Relaxed structures: CaMg2AsBi

In CaMg2AsBi, every Ca atom was replaced by Sr or Ba. Each began in the structure of CaMg2AsBi, and the atoms and the lattice relaxed within its symmetry.

CaMg2AsBi (P3m1), relaxed in r2SCAN (VASP):
{"group": "P3m1", "cell": {"a": 4.544, "c": 7.424}, "sites": [["As", "1c", "2/3", "1/3", 0.2339], ["Bi", "1b", "1/3", "2/3", 0.7403], ["Ca", "1a", 0, 0, 0.9979], ["Mg", "1b", "1/3", "2/3", 0.3382], ["Mg", "1c", "2/3", "1/3", 0.5966]]}

CaMg2AsBi (P3m1), relaxed in AM05 (SIESTA):
{"group": "P3m1", "cell": {"a": 4.57, "c": 7.352}, "sites": [["As", "1c", "2/3", "1/3", 0.2268], ["Bi", "1b", "1/3", "2/3", 0.7472], ["Ca", "1a", 0, 0, 0.9991], ["Mg", "1b", "1/3", "2/3", 0.3368], ["Mg", "1c", "2/3", "1/3", 0.5968]]}

SrMg2AsBi (P3m1), relaxed in r2SCAN (VASP):
{"group": "P3m1", "cell": {"a": 4.61, "c": 7.714}, "sites": [["As", "1c", "2/3", "1/3", 0.244], ["Bi", "1b", "1/3", "2/3", 0.7271], ["Mg", "1b", "1/3", "2/3", 0.3442], ["Mg", "1c", "2/3", "1/3", 0.5934], ["Sr", "1a", 0, 0, 0.998]]}

SrMg2AsBi (P3m1), relaxed in PBEsol (VASP):
{"group": "P3m1", "cell": {"a": 4.594, "c": 7.625}, "sites": [["As", "1c", "2/3", "1/3", 0.2398], ["Bi", "1b", "1/3", "2/3", 0.7314], ["Mg", "1b", "1/3", "2/3", 0.3427], ["Mg", "1c", "2/3", "1/3", 0.5941], ["Sr", "1a", 0, 0, 0.9989]]}

BaMg2AsBi (P3m1), relaxed in PBEsol (VASP):
{"group": "P3m1", "cell": {"a": 4.658, "c": 7.92}, "sites": [["As", "1c", "2/3", "1/3", 0.2492], ["Ba", "1a", 0, 0, 0.999], ["Bi", "1b", "1/3", "2/3", 0.72], ["Mg", "1b", "1/3", "2/3", 0.348], ["Mg", "1c", "2/3", "1/3", 0.5907]]}

BaMg2AsBi (P3m1), relaxed in AM05 (SIESTA):
{"group": "P3m1", "cell": {"a": 4.7, "c": 7.948}, "sites": [["As", "1c", "2/3", "1/3", 0.2479], ["Ba", "1a", 0, 0, 0.9988], ["Bi", "1b", "1/3", "2/3", 0.7212], ["Mg", "1b", "1/3", "2/3", 0.3479], ["Mg", "1c", "2/3", "1/3", 0.5909]]}

SrMg2AsBi (P3m1), held on the lattice of CaMg2AsBi, relaxed in r2SCAN (VASP):
{"group": "P3m1", "cell": {"a": 4.544, "c": 7.423}, "sites": [["As", "1c", "2/3", "1/3", 0.24], ["Bi", "1b", "1/3", "2/3", 0.731], ["Mg", "1b", "1/3", "2/3", 0.3416], ["Mg", "1c", "2/3", "1/3", 0.5955], ["Sr", "1a", 0, 0, 0.9987]]}

SrMg2AsBi (P3m1), held on the lattice of CaMg2AsBi, relaxed in PBEsol (VASP):
{"group": "P3m1", "cell": {"a": 4.533, "c": 7.331}, "sites": [["As", "1c", "2/3", "1/3", 0.2355], ["Bi", "1b", "1/3", "2/3", 0.7356], ["Mg", "1b", "1/3", "2/3", 0.3398], ["Mg", "1c", "2/3", "1/3", 0.5963], ["Sr", "1a", 0, 0, 0.9997]]}
